Relaxed structures: WMoS3Se

Sheets with different numbers of (100) layers were taken from layered WMoS3Se, stacked as in the bulk. Indices refer to the conventional cell of the ordered crystal (Cm). Each sheet stands free in vacuum, and its atoms and in-plane lattice relaxed.

WMoS3Se (Cm), relaxed in PBE+D3(BJ) (GPAW):
{"group": "Cm", "cell": {"a": 12.367, "b": 3.188, "c": 5.514, "beta": 98.56}, "sites": [["Mo", "2a", 0.4981, 0, 0.4957], ["S", "2a", 0.1254, 0, 0.3752], ["S", "2a", 0.3696, 0.5, 0.291], ["S", "2a", 0.3725, 0, 0.7899], ["Se", "2a", 0.1386, 0.5, 0.8789], ["W", "2a", 0.4978, 0.5, 0.0033]]}

WMoS3Se (Cm), relaxed in LDA (VASP):
{"group": "Cm", "cell": {"a": 12.419, "b": 3.163, "c": 5.472, "beta": 98.48}, "sites": [["Mo", "2a", 0.4981, 0, 0.496], ["S", "2a", 0.1239, 0, 0.3751], ["S", "2a", 0.3712, 0.5, 0.2915], ["S", "2a", 0.3737, 0, 0.79], ["Se", "2a", 0.1372, 0.5, 0.8785], ["W", "2a", 0.4978, 0.5, 0.0028]]}

A sheet of WMoS3Se (Cm), 1 layer, relaxed in PBE+D3(BJ) (GPAW):
6
Lattice="3.1886 0 0 0 5.5148 0 0 0 16.2905" pbc="T T F"
S 1.594 0.919 6.527
S 0 3.674 6.498
Mo 1.594 2.775 8.071
W 0 5.495 8.067
S 0 3.677 9.628
Se 1.594 0.923 9.797

A sheet of WMoS3Se (Cm), 1 layer, relaxed in LDA (VASP):
6
Lattice="3.1573 0 0 0 5.462 0 0 0 16.2905" pbc="T T F"
S 1.579 0.914 6.539
S 0 3.637 6.514
Mo 1.579 2.747 8.071
W 0 5.445 8.068
S 0 3.639 9.614
Se 1.579 0.915 9.782

A sheet of WMoS3Se (Cm), 2 layers, relaxed in PBE+D3(BJ) (GPAW):
12
Lattice="3.1878 0 0 0 5.5138 0 0 0 22.4112" pbc="T T F"
S 1.594 0.92 6.507
S 0 3.673 6.478
W 0 5.493 8.047
Mo 1.594 2.776 8.051
S 0 3.676 9.608
Se 1.594 0.923 9.769
S 1.594 4.59 12.64
S 0 1.842 12.674
W 1.594 0.899 14.208
Mo 0 3.696 14.214
S 1.594 4.596 15.77
Se 0 1.842 15.937

A sheet of WMoS3Se (Cm), 2 layers, relaxed in LDA (VASP):
12
Lattice="3.1599 0 0 0 5.4671 0 0 0 22.4112" pbc="T T F"
S 1.58 0.914 6.518
S 0 3.64 6.492
Mo 1.58 2.75 8.049
W 0 5.449 8.045
S 0 3.642 9.594
Se 1.58 0.915 9.757
S 0 1.83 12.684
S 1.58 4.551 12.654
W 1.58 0.894 14.211
Mo 0 3.664 14.216
S 1.58 4.556 15.757
Se 0 1.828 15.923
